Relaxed structures: ScGaMgO4

In ScGaMgO4, one Mg atom in 4 was replaced by Li, Al or Ag. All runs used one cell of 28 atoms, in which the atoms and the lattice relaxed.

ScGaMgO4 (R3m), relaxed in r2SCAN (VASP):
{"group": "R3m", "cell": {"a": 3.304, "c": 25.058}, "sites": [["Ga", "3a", 0, 0, 0.7867], ["Mg", "3a", 0, 0, 0.2171], ["O", "3a", 0, 0, 0.1226], ["O", "3a", 0, 0, 0.2963], ["O", "3a", 0, 0, 0.7098], ["O", "3a", 0, 0, 0.8653], ["Sc", "3a", 0, 0, 0.0022]]}

Li substituting for Mg in ScGaMgO4 (R3m), 1 in 4, spin-polarized, relaxed in r2SCAN (VASP):
{"group": "R3m", "cell": {"a": 6.613, "c": 24.964}, "sites": [["Ga", "3a", 0, 0, 0.7865], ["Ga", "9b", 0.1674, 0.3347, 0.1214], ["Li", "3a", 0, 0, 0.2187], ["Mg", "9b", 0.1674, 0.3349, 0.5506], ["O", "3a", 0, 0, 0.1196], ["O", "3a", 0, 0, 0.2989], ["O", "3a", 0, 0, 0.7093], ["O", "3a", 0, 0, 0.8649], ["O", "9b", 0.0023, 0.5011, 0.7102], ["O", "9b", 0.1668, 0.3335, 0.6299], ["O", "9b", 0.1672, 0.3345, 0.4545], ["O", "9b", 0.1676, 0.3352, 0.1981], ["Sc", "3a", 0, 0, 0.0026], ["Sc", "9b", 0.1668, 0.3335, 0.3352]]}

Li substituting for Mg in ScGaMgO4 (R3m), 1 in 4, spin-polarized, relaxed in PBEsol (VASP):
{"group": "R3m", "cell": {"a": 6.601, "c": 24.942}, "sites": [["Ga", "3a", 0, 0, 0.2134], ["Ga", "9b", 0.167, 0.334, 0.5454], ["Li", "3a", 0, 0, 0.7813], ["Mg", "9b", 0.0008, 0.5004, 0.7822], ["O", "3a", 0, 0, 0.1352], ["O", "3a", 0, 0, 0.2908], ["O", "3a", 0, 0, 0.7014], ["O", "3a", 0, 0, 0.8829], ["O", "9b", 0.0009, 0.5004, 0.8793], ["O", "9b", 0.0011, 0.5005, 0.1353], ["O", "9b", 0.0011, 0.5006, 0.7027], ["O", "9b", 0.0012, 0.5006, 0.2903], ["Sc", "3a", 0, 0, 0.9957], ["Sc", "9b", 0.1674, 0.3348, 0.3314]]}

Al substituting for Mg in ScGaMgO4 (R3m), 1 in 4, relaxed in r2SCAN (VASP):
{"group": "R3m", "cell": {"a": 6.586, "c": 25.274}, "sites": [["Al", "3a", 0, 0, 0.7799], ["Ga", "3a", 0, 0, 0.2118], ["Ga", "9b", 0.1673, 0.3346, 0.5493], ["Mg", "9b", 0.001, 0.5005, 0.7837], ["O", "3a", 0, 0, 0.1326], ["O", "3a", 0, 0, 0.2902], ["O", "3a", 0, 0, 0.7084], ["O", "3a", 0, 0, 0.879], ["O", "9b", 0.0053, 0.5026, 0.2927], ["O", "9b", 0.1673, 0.3346, 0.0381], ["O", "9b", 0.1701, 0.3402, 0.2062], ["O", "9b", 0.1803, 0.3607, 0.463], ["Sc", "3a", 0, 0, 0.9999], ["Sc", "9b", 0.0035, 0.5017, 0.9998]]}

Al substituting for Mg in ScGaMgO4 (R3m), 1 in 4, relaxed in PBEsol (VASP):
{"group": "R3m", "cell": {"a": 6.577, "c": 25.26}, "sites": [["Al", "3a", 0, 0, 0.7801], ["Ga", "3a", 0, 0, 0.2121], ["Ga", "9b", 0.1672, 0.3343, 0.5497], ["Mg", "9b", 0.0009, 0.5005, 0.7834], ["O", "3a", 0, 0, 0.1328], ["O", "3a", 0, 0, 0.2907], ["O", "3a", 0, 0, 0.708], ["O", "3a", 0, 0, 0.8782], ["O", "9b", 0.0048, 0.5024, 0.293], ["O", "9b", 0.1672, 0.3344, 0.0375], ["O", "9b", 0.17, 0.3401, 0.2065], ["O", "9b", 0.1796, 0.3591, 0.4628], ["Sc", "3a", 0, 0, 0.9999], ["Sc", "9b", 0.0036, 0.5018, 0.9998]]}

Ag substituting for Mg in ScGaMgO4 (R3m), 1 in 4, spin-polarized, relaxed in r2SCAN (VASP):
{"group": "R3m", "cell": {"a": 6.666, "c": 25.211}, "sites": [["Ag", "3a", 0, 0, 0.2183], ["Ga", "3a", 0, 0, 0.7864], ["Ga", "9b", 0.1688, 0.3375, 0.1198], ["Mg", "9b", 0.1673, 0.3346, 0.5525], ["O", "3a", 0, 0, 0.1277], ["O", "3a", 0, 0, 0.3015], ["O", "3a", 0, 0, 0.7086], ["O", "3a", 0, 0, 0.8644], ["O", "9b", 0.0013, 0.5007, 0.2974], ["O", "9b", 0.0096, 0.5048, 0.7102], ["O", "9b", 0.169, 0.338, 0.4498], ["O", "9b", 0.184, 0.3679, 0.1953], ["Sc", "3a", 0, 0, 0.001], ["Sc", "9b", 0.1686, 0.3373, 0.339]]}

Ag substituting for Mg in ScGaMgO4 (R3m), 1 in 4, spin-polarized, relaxed in PBEsol (VASP):
{"group": "R3m", "cell": {"a": 6.653, "c": 25.163}, "sites": [["Ag", "3a", 0, 0, 0.7815], ["Ga", "3a", 0, 0, 0.2137], ["Ga", "9b", 0.004, 0.502, 0.2138], ["Mg", "9b", 0.0016, 0.5008, 0.7804], ["O", "3a", 0, 0, 0.1357], ["O", "3a", 0, 0, 0.2918], ["O", "3a", 0, 0, 0.6982], ["O", "3a", 0, 0, 0.8718], ["O", "9b", 0.0047, 0.5023, 0.8846], ["O", "9b", 0.0341, 0.517, 0.1382], ["O", "9b", 0.1674, 0.3349, 0.0354], ["O", "9b", 0.1719, 0.3438, 0.6234], ["Sc", "3a", 0, 0, 0.999], ["Sc", "9b", 0.0039, 0.5019, 0.9939]]}
